Computed properties of Ga6AsSb5 (Pm)

This crystal was modelled from In6PSb5 (Pm; itself made from InSb by substitution) by replacing P by As, then replacing In by Ga.

Structure relaxed by PBEsol in the program VASP.

Computing times, on virtual CPUs of a shared server
Method | k-points | One run
PBEsol (VASP) | 4×7×3 | 7.3 min on 1 CPU
One run is the wall time to compute the 12-atom cell from scratch, at fixed geometry with those k-points, plus any analysis of its bands, orbitals and charges, which differs between methods.

The crystal is monoclinic (Pm). Its primitive cell in fractional coordinates:
a, b, c = 7.396, 4.276, 10.452 Å; α, β, γ = 90°, 90.05°, 90°
As 0.1661 0.5 0.0828
Ga 0.013 0 0.0087
Ga 0.4858 0.5 0.0045
Ga 0.3318 0 0.6619
Ga 0.1669 0.5 0.3195
Ga 0.8351 0.5 0.671
Ga 0.6672 0 0.3347
Sb 0.4968 0.5 0.7504
Sb 0.0035 0 0.7558
Sb 0.8372 0.5 0.4174
Sb 0.6666 0 0.0836
Sb 0.3302 0 0.4099

Formation energy (eV/atom): PBEsol gives −0.139
Volume per atom (Å³): PBEsol gives 27.55

It has no band gap in PBEsol.